Relaxed structures: ZrMoS4

One point defect at a time was put into ZrMoS4: S vacancy (next to 3 Zr); S-on-Mo antisite; Zr-on-Mo antisite. The perfect cell has 24 atoms. Its lattice was held, and the atoms relaxed.

A neutral S vacancy (next to 3 Zr) in ZrMoS4 (P-6m2), 24-atom cell, relaxed in PBE+D3(BJ) (VASP):
{"group": "P3m1", "cell": {"a": 6.672, "c": 12.019}, "sites": [["Mo", "1a", 0, 0, 0.0007], ["Mo", "3d", 0.0001, 0.5001, 0.0006], ["S", "1a", 0, 0, 0.6066], ["S", "1b", "1/3", "2/3", 0.1259], ["S", "1b", "1/3", "2/3", 0.8754], ["S", "3d", 0.0018, 0.5009, 0.3625], ["S", "3d", 0.0031, 0.5016, 0.6408], ["S", "3d", 0.3327, 0.1663, 0.8752], ["S", "3d", 0.3329, 0.1665, 0.1259], ["Zr", "1b", "1/3", "2/3", 0.4995], ["Zr", "3d", 0.3623, 0.1811, 0.5042]]}

A neutral S-on-Mo antisite in ZrMoS4 (P-6m2), 24-atom cell, relaxed in PBE+D3(BJ) (VASP):
{"group": "Amm2", "cell": {"a": 12.019, "b": 6.672, "c": 11.557}, "sites": [["Mo", "2b", 0.5, 0, 0.1697], ["Mo", "4e", 0.5, 0.2412, 0.9251], ["S", "2b", 0.5, 0, 0.6011], ["S", "4c", 0.1359, 0, 0.1683], ["S", "4c", 0.1359, 0, 0.6687], ["S", "4c", 0.3743, 0, 0.8503], ["S", "4c", 0.3759, 0, 0.3371], ["S", "8f", 0.1358, 0.2499, 0.4185], ["S", "8f", 0.373, 0.2379, 0.0893], ["Zr", "2a", 0, 0, 0.3352], ["Zr", "2a", 0, 0, 0.8352], ["Zr", "4d", 0, 0.2497, 0.5849]]}

A neutral Zr-on-Mo antisite in ZrMoS4 (P-6m2), 24-atom cell, relaxed in PBE+D3(BJ) (VASP):
{"group": "P-6m2", "cell": {"a": 6.672, "c": 12.019}, "sites": [["Mo", "3j", 0.5025, 0.0049, 0], ["S", "2g", 0, 0, 0.3642], ["S", "2h", "1/3", "2/3", 0.1235], ["S", "6n", 0.0001, 0.5001, 0.3644], ["S", "6n", 0.3488, 0.1744, 0.1277], ["Zr", "1a", 0, 0, 0], ["Zr", "1d", "1/3", "2/3", 0.5], ["Zr", "3k", 0.3333, 0.1666, 0.5]]}
